Relaxed structures: SnSi7Ge8

In SnSi7Ge8, one Ge atom in 16 (site 8 of 8) was replaced by P or As. All runs used one cell of 32 atoms, in which the atoms and the lattice relaxed.

SnSi7Ge8 (P1), relaxed in PBE:
32
Lattice="-6.6441 2.0052 -0.001 0.0008 8.0232 -0.0004 2.4139 -4.0107 -13.6868" pbc="T T T"
Si -4.181 -2.005 -13.623
Si -4.18 2.006 -13.623
Ge -1.838 -2.005 -13.072
Ge -1.838 2.007 -13.072
Si -1.2 0.001 -11.87
Si -1.2 4.012 -11.87
Ge 1.209 0.001 -11.516
Ge 1.21 4.013 -11.516
Si -4.829 0 -10.247
Si -4.829 4.012 -10.248
Ge -2.427 0 -9.791
Ge -2.427 4.012 -9.792
Si -1.824 2.006 -8.556
Si -1.823 6.018 -8.556
Ge 0.583 -2.005 -8.128
Ge 0.584 2.006 -8.129
Si 1.184 0 -6.858
Si 1.184 4.012 -6.859
Ge -3.046 2.006 -6.473
Ge -3.045 6.017 -6.473
Si -2.433 0 -5.243
Si -2.433 4.012 -5.243
Ge -0.052 0 -4.739
Ge -0.052 4.012 -4.739
Si 0.575 2.006 -3.484
Si 0.575 6.018 -3.484
Ge -3.689 4.011 -3.208
Ge -3.689 8.022 -3.208
Sn -3.007 2.005 -1.709
Sn -3.006 6.016 -1.709
Ge -0.408 2.006 -1.25
Ge -0.408 6.018 -1.25

P substituting for Ge (site 8 of 8) in SnSi7Ge8 (P1), 1 in 16, relaxed in PBE:
32
Lattice="-6.6113 2.0164 0.0133 -0.0012 8.0621 -0.0039 2.434 -4.0248 -13.5816" pbc="T T T"
Si -4.137 -2.005 -13.515
Si -4.136 2.018 -13.503
Ge -1.794 -2.005 -12.993
Ge -1.809 2.017 -12.909
Si -1.168 4.064 -11.762
Si -1.175 -0.021 -11.746
Ge 1.231 -0.002 -11.418
Ge 1.238 4.041 -11.426
Si -4.777 4.038 -10.169
Si -4.781 0.004 -10.148
Ge -2.398 4.044 -9.677
Ge -2.388 -0.002 -9.649
Si -1.767 2.036 -8.477
Si -1.803 6.037 -8.413
Ge 0.645 2.02 -8.059
Ge 0.636 -2.012 -8.028
Si 1.203 0.009 -6.804
Si -5.347 6.046 -6.784
Ge -3.012 2.018 -6.426
P -2.999 6.049 -6.402
Si -2.422 4.065 -5.267
Si -2.441 -0.027 -5.248
Ge -0.061 -0.021 -4.719
Ge -0.036 4.056 -4.713
Si 0.529 2.014 -3.49
Si 0.563 6.052 -3.458
Ge -3.693 4.07 -3.231
Ge -3.674 8.027 -3.198
Sn -2.992 2.03 -1.761
Sn -3.012 6.035 -1.665
Ge -0.407 2.02 -1.247
Ge -0.412 6.041 -1.232

As substituting for Ge (site 8 of 8) in SnSi7Ge8 (P1), 1 in 16, relaxed in PBE:
32
Lattice="-6.6341 2.0195 0.0107 0.0011 8.0818 -0.0019 2.4351 -4.0373 -13.6473" pbc="T T T"
Si -4.15 -2.017 -13.575
Si -4.152 2.021 -13.574
Ge -1.809 -2.016 -13.029
Ge -1.815 2.022 -13.002
Si -1.181 -0.008 -11.822
Si -1.177 4.055 -11.827
Ge 1.23 0.001 -11.481
Ge 1.234 4.044 -11.483
Si -4.807 0.001 -10.216
Si -4.801 4.042 -10.222
Ge -2.409 0.007 -9.737
Ge -2.41 4.038 -9.747
Si -1.792 2.028 -8.529
Si -1.786 6.058 -8.545
Ge 0.625 -2.01 -8.094
Ge 0.621 2.014 -8.111
Si 1.192 0.006 -6.838
Si 1.171 4.038 -6.849
Ge -3.036 2.02 -6.47
As -3.016 6.065 -6.433
Si -2.426 0.049 -5.218
Si -2.419 3.995 -5.228
Ge -0.042 -0.004 -4.726
Ge -0.035 4.047 -4.714
Si 0.561 2.017 -3.483
Si 0.567 6.067 -3.473
Ge -3.689 4.054 -3.201
Ge -3.689 8.069 -3.192
Sn -2.999 2.024 -1.72
Sn -3.003 6.059 -1.687
Ge -0.402 2.02 -1.243
Ge -0.403 6.061 -1.236
